Relaxed structures: InGaS2

The amount of Cd in InGaS2 was varied, by putting it in place of one In atom in cells of 32 and 16 atoms. In each cell the atoms and the lattice relaxed.

Cd substituting for In in InGaS2 (P-6m2), 12.5% Cd, spin-polarized, relaxed in PBE+D3(BJ) (VASP):
{"group": "P3m1", "cell": {"a": 7.493, "c": 15.454}, "sites": [["Cd", "1a", 0, 0, 0.589], ["Ga", "1c", "2/3", "1/3", 0.0787], ["Ga", "1c", "2/3", "1/3", 0.9195], ["Ga", "3d", 0.1667, 0.3333, 0.0785], ["Ga", "3d", 0.1668, 0.3335, 0.9194], ["In", "1a", 0, 0, 0.4112], ["In", "3d", 0.0015, 0.5007, 0.412], ["In", "3d", 0.0046, 0.5023, 0.5923], ["S", "1b", "1/3", "2/3", 0.1432], ["S", "1b", "1/3", "2/3", 0.8551], ["S", "1c", "2/3", "1/3", 0.3307], ["S", "1c", "2/3", "1/3", 0.6698], ["S", "3d", 0.167, 0.334, 0.6717], ["S", "3d", 0.1673, 0.3345, 0.3286], ["S", "3d", 0.3332, 0.1666, 0.1433], ["S", "3d", 0.3333, 0.1666, 0.8551]]}

Cd substituting for In in InGaS2 (P-6m2), 25% Cd, spin-polarized, relaxed in PBE+D3(BJ) (VASP):
16
Lattice="3.7419 0 0 -1.871 3.2406 0 0 0 31.0057" pbc="T T T"
Ga 0 2.16 1.307
S 1.871 1.08 2.312
S 0 2.16 5.172
In 0 0 6.457
Cd 0 0 9.213
S 0 2.16 10.426
S 1.871 1.08 13.159
Ga 0 2.16 14.153
Ga 0 2.16 16.611
S 1.871 1.08 17.628
S 0 2.16 20.571
In 0 0 21.833
In 0 0 24.621
S 0 2.16 25.884
S 1.871 1.08 28.842
Ga 0 2.16 29.857
